BaLaZn2Ga2 (P-3m1)

This crystal was built from BaLaZn2Si2 (P-3m1) by replacing Si by Ga.

Our DFT code relaxed the cell in r2SCAN, with our DFT code's soft PAW datasets, plane waves to 500 eV, Gaussian smearing of 0.1 eV. A copy was also relaxed with the hybrid HSE06 (our DFT code).

Computing times, on virtual CPUs of a shared AMD EPYC server
Method | k-points | One run
r2SCAN (our DFT code) | 11×11×4 | 36 s on 1 CPU
LAK (VASP) | 11×11×4 | not given
rMS-RPBEl (VASP) | 11×11×4 | not given
HSE03 (our DFT code) | 9×9×3 | 41 s on 4 CPUs
HSE06 (our DFT code) | 9×9×3 | 54 s on 4 CPUs
One run is the wall time to compute the 6-atom cell from scratch, at fixed geometry with those k-points, plus any analysis of its bands, orbitals and charges, which differs between methods.

The cell's proportions changed by 25% as it relaxed. The plasma energy is the unscreened one, from the bands' slopes on the Fermi surface, which was sampled on a fine grid of its own, and not on the k-mesh. It is not the plasmon's energy, which is shifted by transitions between bands. Among metals that have been measured, Drude fits to optical data mostly come within 10% of such values for simple and noble metals. They are up to about 40% lower for transition metals and their compounds, and lower still for strongly correlated ones. The mean over directions is a root mean square, and can be far from the value in any one direction: here the values in the basal plane and along c differ by a factor of up to 1.9. The resistivity is only the part that phonons cause in a perfect, ordered crystal, by the Boltzmann equation with harmonic phonons and no thermal expansion. In tests, half of 74 compounds measured 1.1 to 2 times r2SCAN's value, or 1.2 to 2.1 times PBEsol's, in part from their defects. A quarter measured more, carbides often several times as much, and a few about a third less than was computed. The mean over directions is the inverse of the mean conductivity, and is near a polycrystal's value. HSE06 tends to make a metal's bands too wide and its moments too large, so a GGA is often nearer to measurement.

The crystal is trigonal (P-3m1). Its primitive cell in extended XYZ format, in Å:
6
Lattice="4.6567 0 0 -2.3284 4.0329 0 0 0 8.2005" pbc="T T T"
Ga 0 2.689 5.73
Ga 2.328 1.344 2.471
Zn 0 2.689 2.497
Zn 2.328 1.344 5.704
Ba 0 0 0
La 0 0 4.1

Property | r2SCAN | HSE06
Formation energy (eV/atom) | −0.526 | −0.513
Volume per atom (Å³) | 25.67 | 26.13
Resistivity from phonons at 300 K (mean over directions), in μΩ cm | 48.4 | n/a
Drude plasma energy (mean over directions), in eV | 2.94 | n/a

It has no band gap in r2SCAN. It has none in HSE03 or HSE06 either.

At 0 K, r2SCAN finds no imaginary vibration in a supercell of 108 atoms.